Relaxed structures: GaAl6P2As5

In GaAl6P2As5, one Al atom in 18 (site 6 of 6) was replaced by Si, Zn or Sn. All runs used one cell of 42 atoms, in which the atoms and the lattice relaxed.

GaAl6P2As5 (R3m), relaxed in PBE0:
{"group": "R3m", "cell": {"a": 3.973, "c": 68.153}, "sites": [["Al", "3a", 0, 0, 0.1417], ["Al", "3a", 0, 0, 0.2869], ["Al", "3a", 0, 0, 0.4293], ["Al", "3a", 0, 0, 0.5718], ["Al", "3a", 0, 0, 0.7143], ["Al", "3a", 0, 0, 0.8568], ["As", "3a", 0, 0, 0.2508], ["As", "3a", 0, 0, 0.3933], ["As", "3a", 0, 0, 0.5357], ["As", "3a", 0, 0, 0.6783], ["As", "3a", 0, 0, 0.8207], ["Ga", "3a", 0, 0, 0.9992], ["P", "3a", 0, 0, 0.1069], ["P", "3a", 0, 0, 0.9644]]}

GaAl6P2As5 (R3m), relaxed in HSE06:
{"group": "R3m", "cell": {"a": 3.975, "c": 68.187}, "sites": [["Al", "3a", 0, 0, 0.1417], ["Al", "3a", 0, 0, 0.2869], ["Al", "3a", 0, 0, 0.4293], ["Al", "3a", 0, 0, 0.5718], ["Al", "3a", 0, 0, 0.7143], ["Al", "3a", 0, 0, 0.8568], ["As", "3a", 0, 0, 0.2508], ["As", "3a", 0, 0, 0.3933], ["As", "3a", 0, 0, 0.5357], ["As", "3a", 0, 0, 0.6783], ["As", "3a", 0, 0, 0.8207], ["Ga", "3a", 0, 0, 0.9992], ["P", "3a", 0, 0, 0.1069], ["P", "3a", 0, 0, 0.9643]]}

Si substituting for Al (site 6 of 6) in GaAl6P2As5 (R3m), 1 in 18, spin-polarized, relaxed in r2SCAN:
42
Lattice="0 -6.88 0.0056 -5.9653 -3.44 0.0028 0 2.3117 -22.5687" pbc="T T T"
Ga -3.991 -4.562 -22.479
Ga -1.974 -1.122 -22.482
Ga 0 2.294 -22.487
P -4.002 -4.558 -20.104
P 0 -4.603 -20.107
P -1.964 -1.118 -20.107
Si 0 0.013 -19.49
Al -3.977 -6.868 -19.401
Al -1.988 -3.428 -19.403
As 0 0.012 -17.086
As -3.977 -6.868 -16.973
As -1.988 -3.428 -16.975
Al -1.991 -5.72 -16.182
Al -3.975 -2.28 -16.185
Al 0 -2.284 -16.184
As -1.977 -5.726 -13.732
As -3.989 -2.286 -13.734
As 0 -2.267 -13.733
Al -3.971 -4.577 -12.892
Al 0 -4.567 -12.892
Al -1.995 -1.137 -12.895
As -3.974 -4.578 -10.441
As 0 -4.574 -10.441
As -1.992 -1.138 -10.444
Al -3.977 -6.871 -9.596
Al -1.988 -3.431 -9.599
Al 0 0.008 -9.61
P -3.978 -6.87 -7.223
P -1.988 -3.43 -7.226
P 0 0.009 -7.234
Al -1.988 -5.726 -6.491
Al -3.978 -2.286 -6.493
Al 0 -2.284 -6.487
As -1.988 -5.73 -4.031
As -3.977 -2.29 -4.034
As 0 -2.29 -4.024
Al -3.973 -4.582 -3.199
Al 0 -4.588 -3.199
Al -1.992 -1.142 -3.201
As -3.968 -4.583 -0.739
As 0 -4.598 -0.74
As -1.998 -1.143 -0.742

Si substituting for Al (site 6 of 6) in GaAl6P2As5 (R3m), 1 in 18, spin-polarized, relaxed in PBEsol:
42
Lattice="0 -6.8736 0.0042 -5.9569 -3.4368 0.0021 0 2.3052 -22.5403" pbc="T T T"
Ga -3.989 -4.56 -22.452
Ga -1.968 -1.123 -22.454
Ga 0 2.284 -22.458
P -4.006 -4.553 -20.081
P 0 -4.612 -20.083
P -1.951 -1.116 -20.083
Si 0 0.01 -19.466
Al -3.971 -6.865 -19.383
Al -1.986 -3.428 -19.385
As 0 0.009 -17.07
As -3.971 -6.864 -16.957
As -1.986 -3.428 -16.959
Al -1.986 -5.718 -16.165
Al -3.97 -2.281 -16.168
Al 0 -2.283 -16.167
As -1.973 -5.724 -13.717
As -3.984 -2.287 -13.719
As 0 -2.266 -13.718
Al -3.964 -4.575 -12.876
Al 0 -4.564 -12.876
Al -1.993 -1.138 -12.878
As -3.967 -4.577 -10.427
As 0 -4.572 -10.426
As -1.99 -1.14 -10.429
Al -3.972 -6.867 -9.58
Al -1.985 -3.43 -9.582
Al 0 0.005 -9.595
P -3.973 -6.865 -7.211
P -1.984 -3.428 -7.213
P 0 0.006 -7.222
Al -1.985 -5.722 -6.488
Al -3.972 -2.285 -6.49
Al 0 -2.283 -6.481
As -1.985 -5.726 -4.03
As -3.972 -2.289 -4.032
As 0 -2.288 -4.018
Al -3.966 -4.578 -3.194
Al 0 -4.585 -3.195
Al -1.99 -1.141 -3.196
As -3.959 -4.578 -0.736
As 0 -4.597 -0.736
As -1.997 -1.141 -0.738

Si substituting for Al (site 6 of 6) in GaAl6P2As5 (R3m), 1 in 18, spin-polarized, relaxed in PBE0 (doubtful):
42
Lattice="0 -6.8821 0 -5.9623 -3.441 0 0 2.2942 -22.5742" pbc="T T T"
Ga -3.989 -4.58 -22.489
Ga -1.973 -1.139 -22.489
Ga 0 2.278 -22.489
P -4.002 -4.571 -20.111
P 0 -4.622 -20.111
P -1.96 -1.13 -20.111
Si 0 -0.001 -19.493
Al -3.975 -6.883 -19.412
Al -1.987 -3.442 -19.412
As 0 0 -17.094
As -3.975 -6.882 -16.984
As -1.987 -3.441 -16.984
Al -1.989 -5.734 -16.193
Al -3.973 -2.293 -16.193
Al 0 -2.296 -16.192
As -1.976 -5.742 -13.741
As -3.987 -2.301 -13.741
As 0 -2.28 -13.74
Al -3.968 -4.592 -12.899
Al 0 -4.581 -12.899
Al -1.994 -1.151 -12.899
As -3.972 -4.589 -10.446
As 0 -4.585 -10.446
As -1.991 -1.148 -10.446
Al -3.975 -6.882 -9.602
Al -1.987 -3.441 -9.602
Al 0 -0.001 -9.61
P -3.976 -6.881 -7.232
P -1.987 -3.44 -7.232
P 0 -0.001 -7.237
Al -1.987 -5.735 -6.501
Al -3.976 -2.294 -6.501
Al 0 -2.293 -6.495
As -1.987 -5.735 -4.041
As -3.975 -2.294 -4.041
As 0 -2.293 -4.031
Al -3.971 -4.586 -3.205
Al 0 -4.591 -3.205
Al -1.991 -1.145 -3.205
As -3.966 -4.583 -0.745
As 0 -4.598 -0.745
As -1.996 -1.142 -0.745

Si substituting for Al (site 6 of 6) in GaAl6P2As5 (R3m), 1 in 18, spin-polarized, relaxed in HSE06 (doubtful):
42
Lattice="0 -6.8862 0.0001 -5.9647 -3.4431 0.0001 0 2.296 -22.5878" pbc="T T T"
Ga -3.991 -4.582 -22.504
Ga -1.973 -1.138 -22.504
Ga 0 2.279 -22.504
P -4.007 -4.572 -20.123
P 0 -4.627 -20.124
P -1.957 -1.129 -20.123
Si 0 0 -19.498
Al -3.977 -6.886 -19.422
Al -1.988 -3.443 -19.422
As 0 0 -17.099
As -3.977 -6.886 -16.993
As -1.988 -3.443 -16.993
Al -1.99 -5.737 -16.2
Al -3.974 -2.294 -16.2
Al 0 -2.298 -16.2
As -1.977 -5.745 -13.748
As -3.988 -2.302 -13.748
As 0 -2.282 -13.747
Al -3.97 -4.594 -12.906
Al 0 -4.584 -12.906
Al -1.995 -1.151 -12.906
As -3.973 -4.592 -10.453
As 0 -4.588 -10.453
As -1.991 -1.149 -10.453
Al -3.977 -6.886 -9.608
Al -1.988 -3.442 -9.608
Al 0 0 -9.616
P -3.977 -6.885 -7.236
P -1.987 -3.442 -7.236
P 0 -0.001 -7.242
Al -1.988 -5.739 -6.506
Al -3.977 -2.296 -6.506
Al 0 -2.294 -6.5
As -1.988 -5.738 -4.045
As -3.977 -2.295 -4.045
As 0 -2.295 -4.034
Al -3.973 -4.589 -3.209
Al 0 -4.594 -3.209
Al -1.992 -1.145 -3.209
As -3.967 -4.585 -0.748
As 0 -4.601 -0.747
As -1.998 -1.142 -0.748

Zn substituting for Al (site 6 of 6) in GaAl6P2As5 (R3m), 1 in 18, relaxed in r2SCAN:
42
Lattice="0 -6.8826 -0.0025 -5.9601 -3.4413 -0.0013 0 2.2859 -22.6699" pbc="T T T"
Ga -3.967 -4.602 -22.564
Ga 0 -4.591 -22.564
Ga -1.993 -1.161 -22.563
P -3.969 -4.597 -20.231
P 0 -4.589 -20.231
P -1.991 -1.156 -20.23
Zn 0 -0.007 -19.553
Al -3.973 -6.889 -19.547
Al -1.987 -3.448 -19.546
As -3.973 -6.888 -17.068
As -1.987 -3.446 -17.067
As 0 -0.004 -17.071
Al -1.973 -5.749 -16.246
Al -3.987 -2.307 -16.245
Al 0 -2.284 -16.246
As -1.989 -5.738 -13.773
As -3.971 -2.297 -13.771
As 0 -2.301 -13.772
Al -3.976 -4.591 -12.947
Al 0 -4.595 -12.947
Al -1.985 -1.15 -12.946
As -3.974 -4.592 -10.482
As 0 -4.592 -10.482
As -1.986 -1.15 -10.481
Al -3.973 -6.886 -9.649
Al -1.987 -3.445 -9.648
Al 0 -0.003 -9.646
P -3.973 -6.886 -7.269
P -1.987 -3.445 -7.268
P 0 -0.003 -7.266
Al -1.987 -5.739 -6.528
Al -3.973 -2.297 -6.527
Al 0 -2.298 -6.531
As -1.987 -5.738 -4.069
As -3.973 -2.297 -4.067
As 0 -2.297 -4.072
Al -3.975 -4.592 -3.23
Al 0 -4.59 -3.23
Al -1.985 -1.151 -3.229
As -3.98 -4.593 -0.78
As 0 -4.582 -0.78
As -1.98 -1.152 -0.779

Zn substituting for Al (site 6 of 6) in GaAl6P2As5 (R3m), 1 in 18, relaxed in PBEsol:
42
Lattice="0 -6.8745 -0.0015 -5.9522 -3.4372 -0.0007 0 2.2866 -22.6345" pbc="T T T"
Ga -3.961 -4.592 -22.522
Ga 0 -4.58 -22.522
Ga -1.991 -1.155 -22.521
P -3.973 -4.584 -20.191
P 0 -4.593 -20.191
P -1.979 -1.147 -20.191
Al -3.968 -6.878 -19.526
Al -1.984 -3.441 -19.525
Zn 0 -0.004 -19.533
As 0 -0.004 -17.067
As -3.968 -6.879 -17.048
As -1.984 -3.441 -17.047
Al -1.968 -5.742 -16.226
Al -3.984 -2.305 -16.225
Al 0 -2.277 -16.226
As -1.986 -5.73 -13.756
As -3.966 -2.293 -13.755
As 0 -2.297 -13.755
Al -3.97 -4.584 -12.927
Al 0 -4.588 -12.927
Al -1.982 -1.147 -12.926
As -3.969 -4.585 -10.464
As 0 -4.585 -10.464
As -1.983 -1.148 -10.464
Al -3.968 -6.877 -9.629
Al -1.984 -3.439 -9.628
Al 0 -0.002 -9.626
P -3.968 -6.876 -7.253
P -1.985 -3.439 -7.252
P 0 -0.001 -7.25
Al -1.984 -5.73 -6.518
Al -3.968 -2.293 -6.517
Al 0 -2.293 -6.521
As -1.984 -5.729 -4.06
As -3.968 -2.292 -4.06
As 0 -2.292 -4.065
Al -3.97 -4.585 -3.218
Al 0 -4.582 -3.218
Al -1.982 -1.147 -3.218
As -3.975 -4.587 -0.77
As 0 -4.576 -0.77
As -1.977 -1.15 -0.769

Zn substituting for Al (site 6 of 6) in GaAl6P2As5 (R3m), 1 in 18, relaxed in HSE06:
42
Lattice="0 -6.8824 0.0006 -5.959 -3.4412 0.0003 0 2.2961 -22.755" pbc="T T T"
Ga -3.962 -4.59 -22.643
Ga 0 -4.571 -22.643
Ga -1.997 -1.149 -22.643
P -3.956 -4.597 -20.312
P 0 -4.569 -20.312
P -2.003 -1.156 -20.312
Al -3.973 -6.881 -19.614
Al -1.986 -3.44 -19.614
Zn 0 0.002 -19.615
As -3.973 -6.883 -17.13
As -1.986 -3.442 -17.13
As 0 -0.001 -17.128
Al -1.972 -5.744 -16.286
Al -3.987 -2.302 -16.286
Al 0 -2.278 -16.286
As -1.99 -5.733 -13.815
As -3.969 -2.292 -13.815
As 0 -2.299 -13.815
Al -3.976 -4.586 -12.978
Al 0 -4.592 -12.977
Al -1.983 -1.145 -12.978
As -3.974 -4.587 -10.514
As 0 -4.588 -10.514
As -1.985 -1.146 -10.514
Al -3.972 -6.882 -9.674
Al -1.987 -3.441 -9.675
Al 0 0.001 -9.672
P -3.972 -6.882 -7.297
P -1.987 -3.44 -7.297
P 0 0.002 -7.295
Al -1.987 -5.734 -6.557
Al -3.972 -2.293 -6.557
Al 0 -2.293 -6.562
As -1.986 -5.734 -4.094
As -3.973 -2.293 -4.094
As 0 -2.293 -4.102
Al -3.975 -4.588 -3.252
Al 0 -4.584 -3.253
Al -1.984 -1.147 -3.253
As -3.982 -4.593 -0.799
As 0 -4.577 -0.799
As -1.977 -1.152 -0.799

Sn substituting for Al (site 6 of 6) in GaAl6P2As5 (R3m), 1 in 18, spin-polarized, relaxed in r2SCAN:
42
Lattice="0 -6.9307 0 -6.0019 -3.4653 0 0 2.3103 -22.6782" pbc="T T T"
Ga -3.968 -4.64 -22.652
Ga 0 -4.583 -22.652
Ga -2.034 -1.175 -22.652
P -3.808 -4.732 -20.293
P 0 -4.395 -20.292
P -2.194 -1.267 -20.293
Sn 0 0.001 -19.66
Al -4 -6.93 -19.492
Al -2.001 -3.465 -19.492
As -4.001 -6.931 -17.039
As -2.001 -3.465 -17.038
As 0 0 -16.991
Al -2.013 -5.768 -16.208
Al -3.988 -2.303 -16.208
Al 0 -2.325 -16.209
As -2.001 -5.775 -13.75
As -4.001 -2.31 -13.75
As 0 -2.31 -13.751
Al -4.002 -4.62 -12.925
Al 0 -4.621 -12.925
Al -2 -1.155 -12.925
As -4.002 -4.621 -10.468
As 0 -4.62 -10.469
As -2 -1.156 -10.468
Al -4 -6.932 -9.64
Al -2.002 -3.466 -9.64
Al 0 0.002 -9.639
P -3.999 -6.932 -7.264
P -2.003 -3.467 -7.264
P 0 0.002 -7.264
Al -2.001 -5.776 -6.526
Al -4.001 -2.31 -6.526
Al 0 -2.31 -6.542
As -2.001 -5.775 -4.063
As -4.001 -2.31 -4.063
As 0 -2.31 -4.089
Al -4.01 -4.625 -3.249
Al 0 -4.611 -3.249
Al -1.992 -1.16 -3.249
As -4.025 -4.635 -0.793
As 0 -4.594 -0.794
As -1.977 -1.169 -0.793

Sn substituting for Al (site 6 of 6) in GaAl6P2As5 (R3m), 1 in 18, spin-polarized, relaxed in PBEsol:
42
Lattice="0 -6.9176 0.0034 -5.9944 -3.4588 0.0017 0 2.317 -22.6537" pbc="T T T"
Ga -3.968 -4.618 -22.63
Ga 0 -4.569 -22.63
Ga -2.026 -1.159 -22.632
P -3.82 -4.704 -20.272
P 0 -4.397 -20.273
P -2.174 -1.245 -20.274
Sn 0 0.011 -19.621
Al -3.996 -6.908 -19.469
Al -1.999 -3.449 -19.47
As -3.996 -6.911 -17.02
As -1.998 -3.452 -17.022
As 0 0.006 -16.966
Al -2.014 -5.749 -16.184
Al -3.981 -2.29 -16.186
Al 0 -2.317 -16.186
As -1.998 -5.756 -13.731
As -3.996 -2.298 -13.733
As 0 -2.298 -13.733
Al -3.997 -4.604 -12.904
Al 0 -4.604 -12.903
Al -1.997 -1.145 -12.905
As -3.998 -4.608 -10.451
As 0 -4.606 -10.45
As -1.997 -1.149 -10.453
Al -3.995 -6.914 -9.62
Al -2 -3.455 -9.622
Al 0 0.006 -9.623
P -2 -3.455 -7.25
P 0 0.008 -7.251
P -3.994 -6.914 -7.249
Al -1.998 -5.76 -6.522
Al -3.996 -2.301 -6.523
Al 0 -2.301 -6.54
As -1.998 -5.762 -4.06
As -3.996 -2.304 -4.061
As 0 -2.304 -4.086
Al -4.004 -4.615 -3.247
Al 0 -4.601 -3.247
Al -1.99 -1.156 -3.249
As -4.018 -4.625 -0.79
As 0 -4.588 -0.79
As -1.977 -1.166 -0.792
